Relaxed structures: HfZrMo4

One point defect at a time was put into HfZrMo4: Zr vacancy; C interstitial. The perfect cell has 24 atoms. Its lattice was held, and the atoms relaxed.

A neutral Zr vacancy in HfZrMo4 (F-43m), 24-atom cell, relaxed in PBE (Quantum ESPRESSO):
{"group": "P-43m", "cell": {"a": 7.586}, "sites": [["Hf", "4e", 0.2492, 0.2492, 0.7508], ["Mo", "4e", 0.3747, 0.3747, 0.3747], ["Mo", "12i", 0.1245, 0.1245, 0.3736], ["Zr", "3c", 0, 0.5, 0.5]]}

A neutral C interstitial in HfZrMo4 (F-43m), 24-atom cell, relaxed in PBE (Quantum ESPRESSO):
25
Lattice="0 7.586 0 0 0 7.586 7.586 0 0" pbc="T T T"
Zr 3.745 3.767 0.074
Mo 2.844 0.992 0.983
Mo 0.916 2.888 0.953
Mo 6.628 4.746 1.012
Mo 4.748 6.646 1.015
Hf 5.716 1.902 1.939
Hf 1.902 5.705 1.87
Mo 0.954 1.017 2.824
Mo 2.844 2.858 2.849
Mo 4.726 4.733 2.881
Mo 6.689 6.64 2.921
Zr 3.928 0.044 3.796
Zr 7.579 3.912 3.867
Mo 1.423 6.838 4.588
Mo 6.689 0.919 4.786
Mo 4.748 2.826 4.78
Mo 2.867 4.703 4.763
C 7.297 6.24 5.186
Hf 1.902 1.971 5.721
Hf 5.439 5.587 5.84
Mo 0.884 4.837 6.59
Mo 4.726 0.96 6.694
Mo 6.628 2.829 6.681
Mo 2.867 6.663 6.724
Zr 7.579 7.56 7.514
